Relaxed structures: Na2Mn3VO8

Hydrostatic pressure was applied to Na2Mn3VO8. The atoms and the lattice relaxed at each pressure.

Na2Mn3VO8 (R-3m), at 2 GPa, spin-polarized, relaxed in PBEsol (VASP):
{"group": "R-3m", "cell": {"a": 5.906, "c": 14.636}, "sites": [["Mn", "9e", 0, 0.5, 0], ["Na", "6c", 0, 0, 0.1253], ["O", "6c", 0, 0, 0.2693], ["O", "18h", 0.0517, 0.5258, 0.258], ["V", "3b", 0, 0, 0.5]]}

Na2Mn3VO8 (R-3m), at 4 GPa, spin-polarized, relaxed in PBEsol (VASP):
{"group": "R-3m", "cell": {"a": 5.881, "c": 14.568}, "sites": [["Mn", "9e", 0, 0.5, 0], ["Na", "6c", 0, 0, 0.1254], ["O", "6c", 0, 0, 0.269], ["O", "18h", 0.0509, 0.5255, 0.2578], ["V", "3b", 0, 0, 0.5]]}

Na2Mn3VO8 (R-3m), at 8 GPa, spin-polarized, relaxed in PBEsol (VASP):
{"group": "R-3m", "cell": {"a": 5.831, "c": 14.471}, "sites": [["Mn", "9e", 0, 0.5, 0], ["Na", "6c", 0, 0, 0.1259], ["O", "6c", 0, 0, 0.2687], ["O", "18h", 0.0492, 0.5246, 0.2575], ["V", "3b", 0, 0, 0.5]]}
